Ga3B3N5Sb (P3m1)

This crystal was modelled from Ga3B3N5As (P3m1; itself made from BN by substitution) by replacing As by Sb.

Structure relaxed by rev-vdW-DF2 in the program VASP.

Computing times, on virtual CPUs of a shared server
Method | k-points | One run
rev-vdW-DF2 (VASP) | 12×12×2 | 1.9 min on 6 CPUs
r2SCAN (VASP) | 12×12×2 | 19 min on 6 CPUs
One run is the wall time to compute the 12-atom cell from scratch, at fixed geometry with those k-points, plus any analysis of its bands, orbitals and charges, which differs between methods.

An atom moved by 0.9 Å as the cell relaxed, so its bonds may not be those that it was built with. A machine-learned potential finds that this structure, once disturbed, distorts and gains at least 442 meV per atom. The density of states is a broadened average over interpolated bands, and can be 20% or more from the value at the Fermi level itself. The orbitals' densities at the program's own Fermi level add up to more than the rev-vdW-DF2 density of states. Two such values in three are over 10% too low, and some by half.

data_Ga3B3N5Sb
_symmetry_space_group_name_H-M 'P3m1'
_symmetry_Int_Tables_number 156
_cell_length_a 2.931
_cell_length_b 2.931
_cell_length_c 20.363
_cell_angle_alpha 90
_cell_angle_beta 90
_cell_angle_gamma 120
loop_
_atom_site_label
_atom_site_fract_x
_atom_site_fract_y
_atom_site_fract_z
B1 0 0 0.1059
B2 0 0 0.4286
B3 0 0 0.8501
N1 0.6667 0.3333 0.1046
N2 0.3333 0.6667 0.2565
N3 0.6667 0.3333 0.4262
N4 0.3333 0.6667 0.5671
N5 0.6667 0.3333 0.7035
Ga1 0 0 0.2783
Ga2 0 0 0.601
Ga3 0 0 0.7462
Sb1 0.3333 0.6667 0.9319

Property | rev-vdW-DF2
Formation energy (eV/atom) | 0.342
Volume per atom (Å³) | 12.62
Density of states within 0.4 eV of E_F (states/eV per atom) | 0.24

It has no band gap in rev-vdW-DF2. With 16×16×3 k-points in place of 12×12×2, rev-vdW-DF2 gives a density of states within 0.4 eV of E_F of 0.27 states/eV per atom.

In rev-vdW-DF2 it is unstable against its elements.